Relaxed structures: Co3Mn

Biaxial strain was applied to Co3Mn in the (001) plane. Positive strain is tensile. The atoms and the rest of the lattice relaxed, so that the only stress is the imposed one.

Co3Mn (Pm-3m), -0.5% biaxial strain in the (001) plane, relaxed in PBEsol (GPAW) (doubtful):
{"group": "P4/mmm", "cell": {"a": 3.408, "c": 3.441}, "sites": [["Co", "1c", 0.5, 0.5, 0], ["Co", "2e", 0, 0.5, 0.5], ["Mn", "1a", 0, 0, 0]]}

Co3Mn (Pm-3m), +0.5% biaxial strain in the (001) plane, relaxed in PBEsol (GPAW) (doubtful):
{"group": "P4/mmm", "cell": {"a": 3.442, "c": 3.409}, "sites": [["Co", "1c", 0.5, 0.5, 0], ["Co", "2e", 0, 0.5, 0.5], ["Mn", "1a", 0, 0, 0]]}

Co3Mn (Pm-3m), +1% biaxial strain in the (001) plane, relaxed in PBEsol (GPAW) (doubtful):
{"group": "P4/mmm", "cell": {"a": 3.459, "c": 3.393}, "sites": [["Co", "1c", 0.5, 0.5, 0], ["Co", "2e", 0, 0.5, 0.5], ["Mn", "1a", 0, 0, 0]]}

Co3Mn (Pm-3m), +1% biaxial strain in the (001) plane, other dimensions held, relaxed in PBEsol (GPAW) (doubtful):
{"group": "P4/mmm", "cell": {"a": 3.459, "c": 3.425}, "sites": [["Co", "1c", 0.5, 0.5, 0], ["Co", "2e", 0, 0.5, 0.5], ["Mn", "1a", 0, 0, 0]]}
